Relaxed structures: MgY2Ge2

Biaxial strain was applied to MgY2Ge2 in the (100) plane. Positive strain is tensile. Indices refer to the conventional cell of the ordered crystal (P4/mbm). The atoms and the rest of the lattice relaxed, so that the only stress is the imposed one.

MgY2Ge2 (P4/mbm), -3% biaxial strain in the (100) plane, relaxed in PBEsol (VASP):
{"group": "Pbam", "cell": {"a": 6.985, "b": 7.367, "c": 4.063}, "sites": [["Ge", "4g", 0.1248, 0.6209, 0], ["Mg", "2a", 0, 0, 0], ["Y", "4h", 0.1783, 0.3233, 0.5]]}

MgY2Ge2 (P4/mbm), -1.5% biaxial strain in the (100) plane, relaxed in PBEsol (VASP):
{"group": "Pbam", "cell": {"a": 7.093, "b": 7.28, "c": 4.126}, "sites": [["Ge", "4g", 0.124, 0.6222, 0], ["Mg", "2a", 0, 0, 0], ["Y", "4h", 0.1777, 0.323, 0.5]]}

MgY2Ge2 (P4/mbm), +1.5% biaxial strain in the (100) plane, relaxed in PBEsol (VASP):
{"group": "Pbam", "cell": {"a": 7.128, "b": 7.309, "c": 4.252}, "sites": [["Ge", "4g", 0.124, 0.3772, 0], ["Mg", "2a", 0, 0, 0], ["Y", "4h", 0.1775, 0.677, 0.5]]}

MgY2Ge2 (P4/mbm), +3% biaxial strain in the (100) plane, relaxed in PBEsol (VASP):
{"group": "Pbam", "cell": {"a": 7.059, "b": 7.417, "c": 4.315}, "sites": [["Ge", "4g", 0.1243, 0.3773, 0], ["Mg", "2a", 0, 0, 0], ["Y", "4h", 0.1776, 0.6769, 0.5]]}

MgY2Ge2 (P4/mbm), +3% biaxial strain in the (100) plane, other dimensions held, relaxed in PBEsol (VASP):
{"group": "Pbam", "cell": {"a": 7.201, "b": 7.417, "c": 4.315}, "sites": [["Ge", "4g", 0.1236, 0.3775, 0], ["Mg", "2a", 0, 0, 0], ["Y", "4h", 0.1774, 0.6773, 0.5]]}
